Crystal record: Ni4Ga2AlB2 (P4/mmm)

The starting structure is that of Ru4Al3B2 (P4/mmm), with Ru replaced by Ni, and the Al on one of its sites replaced by Ga.

VASP relaxed the atoms and the lattice in PBE, with PBE PAW potentials (B, Al, Ni_pv, Ga_d), a 520 eV cutoff, Gaussian smearing of 0.1 eV and 3×3×10 k-points along the computed cell's own vectors. The spins are collinear and spin–orbit coupling is left out, so no moment has an orbital part. An atom's moment is the part within a sphere round it, so the atoms' moments needn't add up to the cell's.

Computing times, on virtual CPUs of a shared server
Method | k-points | Work | Runs | Total CPU time
PBE (VASP) | 3×3×10 | 1 cell of 18 atoms, relaxed | 5 | 72 min
A total includes any relaxation, mostly from another method's geometry, and further runs for band edges, spin states, other properties or references, whose cells and meshes can differ.

The PBE formation energy is against the pure elements, each relaxed by the same method, and has no fitted corrections. In a test on known compounds, such values lay typically 0.05 eV per atom from measured enthalpies, and over 0.18 in one case of ten. It doesn't show whether the crystal is stable against other compounds.

The crystal is tetragonal, P4/mmm (No. 123), with a = 8.285 Å, c = 2.828 Å. These and the sites are of the conventional cell, and the computed one has 18 atoms.

Element | Site | Position | Spin moment in PBE (μB)
B | 4k | 0.3084, 0.3084, 1/2 | 0.00
Al | 1b | 0, 0, 1/2 | 0.00
Al | 1d | 1/2, 1/2, 1/2 | 0.00
Ni | 4j | 0.1842, 0.1842, 0 | 0.00
Ni | 4n | 0.2507, 1/2, 0 | 0.00
Ga | 4m | 0, 0.3492, 1/2 | 0.00

Property | Method and value
Net spin moment of the 18-atom cell | PBE gives 0.00 μB
Formation energy | PBE gives −0.221 eV/atom
Volume | PBE gives 10.78 Å³ per atom

In PBE the state given has no atom with a moment of 0.1 μB or more, and no gap or one of under 0.1 eV. Its spins started with sizes of 1.5 μB on Ni. The crystal was first relaxed from a start with parallel spins, and two other patterns of signs were then tried at that geometry. Both ended with much the same moments as the first. An order that wasn't tried may lie lower. The relaxation kept the symmetry of the atoms and their starting spins. Any distortions of under 0.02 Å were then averaged out.